Relaxed structures: SnGe4Si

In SnGe4Si, a fraction x of the Ge atoms was replaced by C. Every composition used one cell of 12 atoms with 8 of these sites, and the atoms and the lattice relaxed.

Sn2Ge7CSi2 (P1), relaxed in PBEsol:
12
Lattice="-6.5335 1.9742 -0.0172 2.3607 3.9423 -5.046 2.3624 -3.949 -5.0504" pbc="T T T"
Ge 1.983 1.709 -8.564
Sn -0.644 1.944 -8.053
Ge -1.367 -0.038 -6.58
Ge -1.018 3.949 -6.363
Ge 2.776 -1.982 -6.336
Ge -3.558 3.951 -6.278
Si 2.29 -0.014 -5.131
Si 1.972 3.954 -5.126
C 0.107 3.95 -4.651
Ge 0.007 0.015 -4.613
Ge -0.409 2.253 -3.567
Sn -2.928 1.972 -2.969

Sn2Ge3C5Si2 (P1), relaxed in PBEsol:
12
Lattice="-5.6893 1.7176 0.1027 2.1465 3.4302 -4.4685 2.146 -3.4421 -4.4783" pbc="T T T"
Sn -0.365 1.701 -6.832
C 2.806 -1.72 -5.894
C -1.307 -0.001 -5.774
Ge -2.913 3.441 -5.669
C -0.946 3.404 -5.679
Si 2.193 -3.16 -4.752
Si 2.147 -0.274 -4.753
Ge -0.169 -0.044 -4.034
Ge -0.019 3.458 -3.962
C -0.424 -1.738 -2.967
C -0.183 1.74 -2.755
Sn -2.439 1.706 -2.333

SnGeC3Si (Cm), relaxed in r2SCAN:
{"group": "Cm", "cell": {"a": 10.872, "b": 3.282, "c": 4.868, "beta": 115.81}, "sites": [["C", "2a", 0.0011, 0.5, 0.7], ["C", "2a", 0.1365, 0.5, 0.6513], ["C", "2a", 0.3546, 0, 0.4194], ["Ge", "2a", 0.1756, 0, 0.4504], ["Si", "2a", 0.0099, 0, 0.9285], ["Sn", "2a", 0.3222, 0.5, 0.1004]]}

SnGeC3Si (started in Cm), relaxed in PBEsol:
12
Lattice="-5.4764 1.6334 0.1539 2.1107 3.2691 -4.3876 2.1095 -3.2684 -4.3874" pbc="T T T"
C 1.935 1.635 -7.066
Sn -0.263 1.634 -6.671
C 2.743 -1.634 -5.723
C 2.743 1.635 -5.723
C -1.175 0 -5.549
C -1.174 3.269 -5.549
Si 2.191 0.001 -4.79
Ge -0.03 0 -3.896
Ge -0.029 3.269 -3.896
C -0.176 1.634 -2.679
Sn -2.374 1.634 -2.283
Si 0.081 0 -0.403

SnC4Si (P1), relaxed in r2SCAN (doubtful: the cells may differ in a second way, such as a distortion that only some of them made, so their differences needn't come from the stated change):
12
Lattice="-4.9926 1.5396 0.6463 2.1126 2.4022 -3.9544 2.0707 -3.9051 -5.1904" pbc="T T T"
Sn -0.074 0.807 -6.55
C -2.271 -1 -5.61
C -0.727 -1.037 -5.468
C -2.25 2.154 -4.992
Si 2.052 -1.163 -4.898
C -0.706 2.117 -4.85
C 0.207 -1.262 -4.34
Si 2.073 1.99 -4.28
C 0.228 1.891 -3.722
C -0.079 -1.529 -2.986
C -0.058 1.625 -2.368
Sn -2.166 1.559 -1.978

SnC4Si (P1), relaxed in PBEsol (doubtful: the cells may differ in a second way, such as a distortion that only some of them made, so their differences needn't come from the stated change):
12
Lattice="-4.9826 1.5278 0.6518 2.1127 2.3848 -3.9576 2.0743 -3.8694 -5.1883" pbc="T T T"
Sn -0.062 0.81 -6.548
C -2.251 -0.987 -5.606
C -0.725 -1.025 -5.456
C -2.231 2.14 -4.991
Si 2.05 -1.152 -4.908
C -0.706 2.102 -4.841
C 0.21 -1.25 -4.338
Si 2.069 1.976 -4.293
C 0.229 1.877 -3.722
C -0.067 -1.514 -2.98
C -0.048 1.613 -2.364
Sn -2.155 1.552 -1.975
